Relaxed structures: SrLaO4

Biaxial strain was applied to SrLaO4 in the (100) plane. Positive strain is tensile. Indices refer to the conventional cell of the ordered crystal (Cm). The atoms and the rest of the lattice relaxed, so that the only stress is the imposed one.

SrLaO4 (Cm), relaxed in SOGGA (VASP):
{"group": "Cm", "cell": {"a": 6.932, "b": 4.052, "c": 6.734, "beta": 96.65}, "sites": [["La", "2a", 0.3826, 0, 0.432], ["O", "2a", 0.0413, 0, 0.3773], ["O", "2a", 0.12, 0.5, 0.7693], ["O", "2a", 0.2671, 0.5, 0.6491], ["O", "2a", 0.3473, 0, 0.0947], ["Sr", "2a", 0.0001, 0, 0.9926]]}

SrLaO4 (Cm), relaxed in HSE06 (our DFT code):
{"group": "Cm", "cell": {"a": 7.001, "b": 4.056, "c": 7.095, "beta": 96.88}, "sites": [["La", "2a", 0.3809, 0, 0.4171], ["O", "2a", 0.0434, 0, 0.3756], ["O", "2a", 0.1146, 0.5, 0.7511], ["O", "2a", 0.2747, 0.5, 0.6701], ["O", "2a", 0.3449, 0, 0.0971], ["Sr", "2a", 0.4998, 0.5, 0.004]]}

SrLaO4 (Cm), relaxed in HSEsol (our DFT code):
{"group": "Cm", "cell": {"a": 6.89, "b": 4.047, "c": 6.923, "beta": 97.18}, "sites": [["La", "2a", 0.3828, 0, 0.4222], ["O", "2a", 0.0419, 0, 0.3764], ["O", "2a", 0.1202, 0.5, 0.7591], ["O", "2a", 0.2721, 0.5, 0.6614], ["O", "2a", 0.345, 0, 0.0952], ["Sr", "2a", 0.4965, 0.5, 0.0008]]}

SrLaO4 (Cm), +0.75% biaxial strain in the (100) plane, relaxed in r2SCAN (our DFT code) (doubtful: two programs disagree under PBEsol):
{"group": "Cm", "cell": {"a": 6.942, "b": 4.125, "c": 6.861, "beta": 97.04}, "sites": [["La", "2a", 0.3845, 0, 0.4296], ["O", "2a", 0.0407, 0, 0.3758], ["O", "2a", 0.1227, 0.5, 0.7717], ["O", "2a", 0.2655, 0.5, 0.6508], ["O", "2a", 0.3479, 0, 0.0945], ["Sr", "2a", 0.4972, 0.5, 0.9925]]}

SrLaO4 (Cm), +0.75% biaxial strain in the (100) plane, relaxed in PBEsol (our DFT code) (doubtful: two programs disagree under PBEsol):
{"group": "Cm", "cell": {"a": 6.895, "b": 4.082, "c": 6.807, "beta": 96.87}, "sites": [["La", "2a", 0.3839, 0, 0.4302], ["O", "2a", 0.0407, 0, 0.3757], ["O", "2a", 0.1211, 0.5, 0.7694], ["O", "2a", 0.2669, 0.5, 0.6505], ["O", "2a", 0.3476, 0, 0.095], ["Sr", "2a", 0.4982, 0.5, 0.9942]]}

SrLaO4 (Cm), +0.75% biaxial strain in the (100) plane, relaxed in SOGGA (VASP):
{"group": "Cm", "cell": {"a": 6.877, "b": 4.082, "c": 6.786, "beta": 96.89}, "sites": [["La", "2a", 0.3841, 0, 0.4311], ["O", "2a", 0.0404, 0, 0.3765], ["O", "2a", 0.1211, 0.5, 0.7699], ["O", "2a", 0.2669, 0.5, 0.6482], ["O", "2a", 0.348, 0, 0.0958], ["Sr", "2a", 0.4979, 0.5, 0.9935]]}

SrLaO4 (Cm), +0.75% biaxial strain in the (100) plane, relaxed in HSE06 (our DFT code):
{"group": "Cm", "cell": {"a": 6.953, "b": 4.078, "c": 7.141, "beta": 97.47}, "sites": [["La", "2a", 0.3836, 0, 0.4165], ["O", "2a", 0.0438, 0, 0.3752], ["O", "2a", 0.1163, 0.5, 0.7527], ["O", "2a", 0.2742, 0.5, 0.6685], ["O", "2a", 0.3443, 0, 0.0977], ["Sr", "2a", 0.496, 0.5, 0.0046]]}

SrLaO4 (Cm), +1.5% biaxial strain in the (100) plane, relaxed in r2SCAN (our DFT code) (doubtful: two programs disagree under PBEsol):
{"group": "Cm", "cell": {"a": 6.89, "b": 4.155, "c": 6.913, "beta": 97.29}, "sites": [["La", "2a", 0.3861, 0, 0.4285], ["O", "2a", 0.0399, 0, 0.3753], ["O", "2a", 0.1233, 0.5, 0.7719], ["O", "2a", 0.2654, 0.5, 0.6504], ["O", "2a", 0.3486, 0, 0.0955], ["Sr", "2a", 0.4951, 0.5, 0.9934]]}

SrLaO4 (Cm), +1.5% biaxial strain in the (100) plane, relaxed in PBEsol (our DFT code) (doubtful: two programs disagree under PBEsol):
{"group": "Cm", "cell": {"a": 6.843, "b": 4.112, "c": 6.858, "beta": 97.13}, "sites": [["La", "2a", 0.3855, 0, 0.4291], ["O", "2a", 0.0398, 0, 0.375], ["O", "2a", 0.1219, 0.5, 0.7697], ["O", "2a", 0.2669, 0.5, 0.6499], ["O", "2a", 0.3483, 0, 0.0959], ["Sr", "2a", 0.496, 0.5, 0.9953]]}

SrLaO4 (Cm), +1.5% biaxial strain in the (100) plane, relaxed in SOGGA (VASP):
{"group": "Cm", "cell": {"a": 6.825, "b": 4.112, "c": 6.836, "beta": 97.11}, "sites": [["La", "2a", 0.3856, 0, 0.43], ["O", "2a", 0.0395, 0, 0.3758], ["O", "2a", 0.1218, 0.5, 0.7702], ["O", "2a", 0.2669, 0.5, 0.6477], ["O", "2a", 0.3489, 0, 0.0968], ["Sr", "2a", 0.4958, 0.5, 0.9945]]}

SrLaO4 (Cm), +1.5% biaxial strain in the (100) plane, relaxed in HSE06 (our DFT code):
{"group": "Cm", "cell": {"a": 6.895, "b": 4.108, "c": 7.194, "beta": 98.2}, "sites": [["La", "2a", 0.3873, 0, 0.4157], ["O", "2a", 0.0444, 0, 0.3746], ["O", "2a", 0.1179, 0.5, 0.7543], ["O", "2a", 0.2734, 0.5, 0.6668], ["O", "2a", 0.3438, 0, 0.0983], ["Sr", "2a", 0.4915, 0.5, 0.0053]]}

SrLaO4 (Cm), +2.25% biaxial strain in the (100) plane, relaxed in r2SCAN (our DFT code) (doubtful: two programs disagree under PBEsol):
{"group": "Cm", "cell": {"a": 6.841, "b": 4.186, "c": 6.964, "beta": 97.52}, "sites": [["La", "2a", 0.3878, 0, 0.4272], ["O", "2a", 0.0394, 0, 0.3748], ["O", "2a", 0.1232, 0.5, 0.7717], ["O", "2a", 0.2652, 0.5, 0.6505], ["O", "2a", 0.3496, 0, 0.0963], ["Sr", "2a", 0.4932, 0.5, 0.9945]]}

SrLaO4 (Cm), +2.25% biaxial strain in the (100) plane, relaxed in PBEsol (our DFT code) (doubtful: two programs disagree under PBEsol):
{"group": "Cm", "cell": {"a": 6.794, "b": 4.143, "c": 6.909, "beta": 97.37}, "sites": [["La", "2a", 0.3871, 0, 0.4279], ["O", "2a", 0.0391, 0, 0.3744], ["O", "2a", 0.1225, 0.5, 0.7697], ["O", "2a", 0.2669, 0.5, 0.6497], ["O", "2a", 0.349, 0, 0.0968], ["Sr", "2a", 0.4939, 0.5, 0.9964]]}

SrLaO4 (Cm), +2.25% biaxial strain in the (100) plane, relaxed in SOGGA (VASP):
{"group": "Cm", "cell": {"a": 6.775, "b": 4.142, "c": 6.887, "beta": 97.34}, "sites": [["La", "2a", 0.3871, 0, 0.4288], ["O", "2a", 0.0387, 0, 0.3752], ["O", "2a", 0.1222, 0.5, 0.7701], ["O", "2a", 0.2669, 0.5, 0.6476], ["O", "2a", 0.3497, 0, 0.0977], ["Sr", "2a", 0.4938, 0.5, 0.9956]]}

SrLaO4 (Cm), +2.25% biaxial strain in the (100) plane, relaxed in HSE06 (our DFT code):
{"group": "Cm", "cell": {"a": 6.845, "b": 4.139, "c": 7.248, "beta": 98.8}, "sites": [["La", "2a", 0.3905, 0, 0.4148], ["O", "2a", 0.045, 0, 0.3741], ["O", "2a", 0.1184, 0.5, 0.7548], ["O", "2a", 0.2729, 0.5, 0.6662], ["O", "2a", 0.3438, 0, 0.099], ["Sr", "2a", 0.4879, 0.5, 0.0062]]}

SrLaO4 (Cm), +2.25% biaxial strain in the (100) plane, relaxed in HSEsol (our DFT code):
{"group": "Cm", "cell": {"a": 6.733, "b": 4.144, "c": 7.084, "beta": 98.75}, "sites": [["La", "2a", 0.3916, 0, 0.4189], ["O", "2a", 0.0424, 0, 0.3745], ["O", "2a", 0.1225, 0.5, 0.7607], ["O", "2a", 0.2706, 0.5, 0.6594], ["O", "2a", 0.3452, 0, 0.0973], ["Sr", "2a", 0.4861, 0.5, 0.0042]]}

SrLaO4 (Cm), +2.25% biaxial strain in the (100) plane, other dimensions held, relaxed in r2SCAN (our DFT code) (doubtful: two programs disagree under PBEsol):
{"group": "Cm", "cell": {"a": 6.996, "b": 4.186, "c": 6.964, "beta": 97.0}, "sites": [["La", "2a", 0.3847, 0, 0.4257], ["O", "2a", 0.041, 0, 0.3758], ["O", "2a", 0.1225, 0.5, 0.7687], ["O", "2a", 0.2659, 0.5, 0.6524], ["O", "2a", 0.3478, 0, 0.0963], ["Sr", "2a", 0.4965, 0.5, 0.9961]]}

SrLaO4 (Cm), +2.25% biaxial strain in the (100) plane, other dimensions held, relaxed in PBEsol (our DFT code) (doubtful: two programs disagree under PBEsol):
{"group": "Cm", "cell": {"a": 6.953, "b": 4.143, "c": 6.909, "beta": 96.75}, "sites": [["La", "2a", 0.3838, 0, 0.4264], ["O", "2a", 0.0408, 0, 0.3756], ["O", "2a", 0.1206, 0.5, 0.7657], ["O", "2a", 0.2676, 0.5, 0.6523], ["O", "2a", 0.3476, 0, 0.0968], ["Sr", "2a", 0.4981, 0.5, 0.9983]]}

SrLaO4 (Cm), +2.25% biaxial strain in the (100) plane, other dimensions held, relaxed in SOGGA (VASP):
{"group": "Cm", "cell": {"a": 6.935, "b": 4.142, "c": 6.887, "beta": 96.79}, "sites": [["La", "2a", 0.384, 0, 0.4273], ["O", "2a", 0.0406, 0, 0.3764], ["O", "2a", 0.1205, 0.5, 0.7661], ["O", "2a", 0.2676, 0.5, 0.6499], ["O", "2a", 0.3481, 0, 0.0976], ["Sr", "2a", 0.4977, 0.5, 0.9976]]}

SrLaO4 (Cm), +2.25% biaxial strain in the (100) plane, other dimensions held, relaxed in HSE06 (our DFT code):
{"group": "Cm", "cell": {"a": 7.02, "b": 4.139, "c": 7.248, "beta": 96.81}, "sites": [["La", "2a", 0.3826, 0, 0.4129], ["O", "2a", 0.0438, 0, 0.3737], ["O", "2a", 0.1118, 0.5, 0.7466], ["O", "2a", 0.2751, 0.5, 0.6738], ["O", "2a", 0.3462, 0, 0.0996], ["Sr", "2a", 0.4989, 0.5, 0.0083]]}
